Tetragonal Ba3PbTi4O12 from first principles

This crystal was modelled from PbTiO3 (P4mm) by replacing 75% of the Pb by Ba in an ordered pattern.

Method
PBE: plane-wave DFT (VASP), gave the structure
PBE0: hybrid DFT (VASP), at the PBE geometry
PBE+U: plane-wave DFT (Quantum ESPRESSO; U = 3.5 eV on Ti 3d with atomic projectors), at the PBE geometry
MACE-MPA-0: machine-learned potential, relaxed for itself

Computing times, on virtual CPUs of a shared server
Method | k-points | One run
PBE (VASP) | 4×4×4 | not given
PBE+U (Quantum ESPRESSO) | 4×4×4 | 4 min on 4 CPUs
r2SCAN (GPAW) | 4×4×4 | not given
PBE0 (VASP) | 2×2×2 | not given
MACE-MPA-0 | n/a | under 1 s on 1 CPU
One run is the wall time to compute the 20-atom cell from scratch, at fixed geometry with those k-points, plus any analysis of its bands, orbitals and charges, which differs between methods.

Spin-orbit coupling is left out of the properties listed below, though the crystal holds Pb.

Structure
data_Ba3PbTi4O12
_symmetry_space_group_name_H-M 'I4mm'
_symmetry_Int_Tables_number 107
_cell_length_a 7.921
_cell_length_b 7.921
_cell_length_c 8.716
_cell_angle_alpha 90
_cell_angle_beta 90
_cell_angle_gamma 90
loop_
_atom_site_label
_atom_site_fract_x
_atom_site_fract_y
_atom_site_fract_z
O1 0 0.2467 0.2404
O2 0 0.2533 0.7441
O3 0.2511 0.2511 0.004
Ti1 0.2549 0.2549 0.209
Ba1 0 0.5 0.4693
Ba2 0 0 0.9713
Pb1 0 0 0.4199

Ti has 5 O at 1.79 to 2.04 Å; Pb has 8 O at 2.50 to 2.88 Å.

Properties
Band gap (eV): PBE gives 1.98, PBE0 gives 4.20, PBE+U gives 2.44
Formation energy (eV/atom): PBE gives −2.905, MACE-MPA-0 gives −3.042
Volume per atom (Å³): PBE gives 13.67, MACE-MPA-0 gives 13.54

In PBE the gap is nearly direct in this ordered cell; the valence edge is mainly O p; the conduction edge is mainly Ti d.

Stability
At 0 K, MACE-MPA-0 finds it unstable against strain.